Relaxed structures: BaRuO3

In BaRuO3, one O atom in 18 (site 2 of 2) was replaced by P, S or Se. All runs used one cell of 30 atoms, in which the atoms and the lattice relaxed.

P substituting for O (site 2 of 2) in BaRuO3 (P63/mmc), 1 in 18, relaxed in r2SCAN:
30
Lattice="5.7875 0 0 -2.8937 5.0006 -0.0022 0 -0.0062 14.2705" pbc="T T T"
Ru 0 0.016 0.011
O 1.433 0.884 1.122
O 4.354 0.884 1.122
Ba 0 3.351 1.241
O 2.894 3.393 1.18
Ru 2.894 1.689 2.28
Ba 0 0.002 3.426
O 2.894 0.081 3.403
O 1.581 2.454 3.558
O 4.206 2.454 3.558
Ru 2.894 1.568 4.817
Ba 0 3.334 5.472
O 1.418 0.471 5.676
O 4.37 0.471 5.676
O 2.894 2.971 6.257
Ru 2.894 4.989 7.025
P 0 1.794 8.024
O -1.48 4.442 8.506
O 1.48 4.442 8.506
Ba 2.894 1.714 8.749
Ru 0 3.398 9.328
O -1.285 2.634 10.769
O 1.285 2.634 10.769
O 0 4.889 10.869
Ba 2.894 4.994 10.853
Ru 0 3.345 12.1
O 0 1.624 13.14
Ba 2.894 1.667 13.065
O -1.472 4.164 13.193
O 1.472 4.164 13.193

P substituting for O (site 2 of 2) in BaRuO3 (P63/mmc), 1 in 18, relaxed in PBEsol:
30
Lattice="5.7247 0 0 -2.8624 4.9587 0.0048 0 0.0138 14.2061" pbc="T T T"
Ru 0 0.022 0.014
O 1.415 0.892 1.107
O 4.31 0.892 1.107
Ba 0 3.329 1.224
O 2.862 3.378 1.189
Ru 2.862 1.679 2.255
O 2.862 0.078 3.378
Ba 2.862 4.959 3.407
O 1.563 2.421 3.547
O 4.162 2.421 3.547
Ru 2.862 1.536 4.824
Ba 0 3.278 5.423
O 1.4 0.427 5.64
O 4.325 0.427 5.64
O 2.862 2.9 6.275
Ru 2.862 4.937 7.001
P 0 1.812 7.968
O -1.471 4.446 8.488
O 1.471 4.446 8.488
Ba 2.862 1.725 8.741
Ru 0 3.406 9.302
O -1.285 2.64 10.725
O 1.285 2.64 10.725
Ba 0 0.036 10.803
O 0 4.901 10.841
Ru 0 3.347 12.042
Ba 2.862 1.681 13.003
O 0 1.627 13.066
O -1.456 4.147 13.145
O 1.456 4.147 13.145

P substituting for O (site 2 of 2) in BaRuO3 (P63/mmc), 1 in 18, relaxed in r2SCAN+D3(BJ)-ATM:
30
Lattice="5.7734 0 0 -2.8867 4.9883 -0.0013 0 -0.0036 14.2462" pbc="T T T"
Ru 0 0.017 0.011
O 1.43 0.885 1.118
O 4.344 0.885 1.118
Ba 0 3.344 1.241
O 2.887 3.387 1.181
Ru 2.887 1.687 2.274
Ba 0 0.003 3.422
O 2.887 0.081 3.398
O 1.575 2.449 3.553
O 4.199 2.449 3.553
Ru 2.887 1.565 4.812
Ba 0 3.322 5.464
O 1.414 0.468 5.669
O 4.359 0.468 5.669
O 2.887 2.963 6.254
Ru 2.887 4.974 7.015
P 0 1.792 8.009
O -1.478 4.433 8.49
O 1.478 4.433 8.49
Ba 2.887 1.712 8.732
Ru 0 3.391 9.315
O -1.288 2.628 10.751
O 1.288 2.628 10.751
Ba 2.887 4.984 10.832
O 0 4.883 10.851
Ru 0 3.339 12.079
Ba 2.887 1.667 13.036
O 0 1.622 13.115
O -1.469 4.156 13.172
O 1.469 4.156 13.172

S substituting for O (site 2 of 2) in BaRuO3 (P63/mmc), 1 in 18, relaxed in r2SCAN:
30
Lattice="5.7433 0 0 -2.8716 5.0652 0.0603 0 0.1724 14.1945" pbc="T T T"
Ru 0 0.047 0.048
O 1.424 0.89 1.149
O 4.319 0.89 1.149
O 2.872 3.444 1.232
Ba 0 3.396 1.293
Ru 2.872 1.7 2.274
O 2.872 0.113 3.476
O 1.538 2.446 3.549
O 4.205 2.446 3.549
Ba 2.872 5.045 3.552
Ru 2.872 1.644 4.793
O 1.414 0.759 5.825
O 4.329 0.759 5.825
Ba 0 3.392 5.771
O 2.872 3.27 5.922
Ru 2.872 5.019 7.019
O -1.427 4.233 8.138
O 1.427 4.233 8.138
Ba 2.872 1.871 8.394
S 0 1.599 8.497
Ru 0 3.702 9.415
O 2.872 0.158 10.72
O -1.338 2.955 10.744
O 1.338 2.955 10.744
Ba 2.872 5.19 11.02
Ru 0 3.648 12.005
Ba 2.872 1.911 13.005
O 0 1.887 13.085
O -1.434 4.437 13.197
O 1.434 4.437 13.197

S substituting for O (site 2 of 2) in BaRuO3 (P63/mmc), 1 in 18, relaxed in PBEsol:
30
Lattice="5.6909 0 0 -2.8454 5.0103 0.0598 0 0.1697 14.1462" pbc="T T T"
Ru 0 0.044 0.051
O 1.409 0.884 1.143
O 4.282 0.884 1.143
O 2.845 3.416 1.239
Ba 0 3.362 1.289
Ru 2.845 1.685 2.257
O 2.845 0.109 3.466
O 1.517 2.425 3.529
O 4.174 2.425 3.529
Ba 2.845 4.999 3.545
Ru 2.845 1.639 4.78
O 1.402 0.784 5.815
O 4.289 0.784 5.815
Ba 0 3.363 5.761
O 2.845 3.268 5.869
Ru 2.845 4.985 6.996
O -1.413 4.154 8.077
O 1.413 4.154 8.077
Ba 2.845 1.849 8.326
S 0 1.548 8.518
Ru 0 3.66 9.367
O 2.845 0.155 10.695
O -1.329 2.92 10.708
O 1.329 2.92 10.708
Ba 2.845 5.115 11.013
Ru 0 3.601 11.972
O 0 1.855 13.038
Ba 2.845 1.88 12.961
O -1.421 4.376 13.166
O 1.421 4.376 13.166

S substituting for O (site 2 of 2) in BaRuO3 (P63/mmc), 1 in 18, relaxed in r2SCAN+D3(BJ)-ATM:
30
Lattice="5.7298 0 0 -2.8649 5.0504 0.0598 0 0.171 14.1652" pbc="T T T"
Ru 0 0.046 0.048
O 1.421 0.887 1.148
O 4.309 0.887 1.148
O 2.865 3.434 1.229
Ba 0 3.388 1.295
Ru 2.865 1.697 2.269
O 2.865 0.107 3.468
O 1.53 2.445 3.542
O 4.2 2.445 3.542
Ba 2.865 5.031 3.544
Ru 2.865 1.64 4.781
O 1.411 0.756 5.811
O 4.319 0.756 5.811
Ba 0 3.38 5.755
O 2.865 3.26 5.913
Ru 2.865 5.004 7.004
O -1.424 4.221 8.122
O 1.424 4.221 8.122
Ba 2.865 1.864 8.378
S 0 1.596 8.477
Ru 0 3.69 9.397
O 2.865 0.16 10.699
O -1.339 2.94 10.722
O 1.339 2.94 10.722
Ba 2.865 5.175 10.993
Ru 0 3.634 11.981
Ba 2.865 1.904 12.973
O 0 1.88 13.059
O -1.431 4.423 13.17
O 1.431 4.423 13.17

Se substituting for O (site 2 of 2) in BaRuO3 (P63/mmc), 1 in 18, relaxed in r2SCAN:
30
Lattice="5.7392 0 0 -2.8696 5.0863 0.0322 0 0.092 14.2821" pbc="T T T"
Ru 0 0.055 0.033
O 1.417 0.915 1.124
O 4.322 0.915 1.124
Ba 0 3.417 1.246
O 2.87 3.486 1.226
Ru 2.87 1.719 2.256
O 2.87 0.123 3.409
Ba 2.87 5.076 3.501
O 1.567 2.429 3.561
O 4.172 2.429 3.561
Ru 2.87 1.558 4.865
Ba 0 3.414 5.385
O 1.406 0.476 5.769
O 4.333 0.476 5.769
O 2.87 3.054 6.133
Ru 2.87 4.848 7.115
Se 0 1.981 7.9
O -1.49 4.45 8.505
O 1.49 4.45 8.505
Ba 2.87 1.766 8.684
Ru 0 3.649 9.592
O -1.323 2.81 10.842
O 1.323 2.81 10.842
O 2.87 0.111 10.907
Ba 0 0.152 10.858
Ru 0 3.569 12.105
Ba 2.87 1.852 13.083
O 0 1.803 13.151
O -1.447 4.374 13.244
O 1.447 4.374 13.244

Se substituting for O (site 2 of 2) in BaRuO3 (P63/mmc), 1 in 18, relaxed in PBEsol:
30
Lattice="5.6836 0 0 -2.8418 5.0283 0.0242 0 0.0688 14.2384" pbc="T T T"
Ru 0 0.052 0.028
O 1.4 0.918 1.107
O 4.283 0.918 1.107
Ba 0 3.384 1.229
O 2.842 3.466 1.232
Ru 2.842 1.708 2.236
O 2.842 0.118 3.385
O 1.553 2.405 3.546
O 4.131 2.405 3.546
Ba 2.842 5.03 3.47
Ru 2.842 1.533 4.863
Ba 0 3.37 5.321
O 1.386 0.442 5.731
O 4.298 0.442 5.731
O 2.842 2.989 6.149
Ru 2.842 4.777 7.092
Se 0 1.98 7.822
O -1.483 4.427 8.507
O 1.483 4.427 8.507
Ba 2.842 1.735 8.698
Ru 0 3.581 9.541
Ba 0 0.124 10.819
O -1.316 2.746 10.806
O 1.316 2.746 10.806
O 2.842 0.081 10.896
Ru 0 3.491 12.074
Ba 2.842 1.8 13.04
O 0 1.739 13.091
O -1.435 4.279 13.208
O 1.435 4.279 13.208

Se substituting for O (site 2 of 2) in BaRuO3 (P63/mmc), 1 in 18, relaxed in r2SCAN+D3(BJ)-ATM:
30
Lattice="5.7249 0 0 -2.8625 5.0728 0.0336 0 0.0957 14.2553" pbc="T T T"
Ru 0 0.054 0.032
O 1.414 0.911 1.123
O 4.311 0.911 1.123
Ba 0 3.408 1.249
O 2.862 3.476 1.223
Ru 2.862 1.715 2.252
O 2.862 0.118 3.402
Ba 2.862 5.061 3.496
O 1.559 2.427 3.553
O 4.166 2.427 3.553
Ru 2.862 1.556 4.855
Ba 0 3.405 5.377
O 1.403 0.478 5.759
O 4.322 0.478 5.759
O 2.862 3.049 6.123
Ru 2.862 4.839 7.103
Se 0 1.979 7.887
O -1.486 4.443 8.49
O 1.486 4.443 8.49
Ba 2.862 1.765 8.669
Ru 0 3.642 9.576
Ba 0 0.155 10.837
O -1.325 2.803 10.823
O 1.325 2.803 10.823
O 2.862 0.118 10.887
Ru 0 3.561 12.084
O 0 1.802 13.127
Ba 2.862 1.85 13.056
O -1.444 4.365 13.22
O 1.444 4.365 13.22
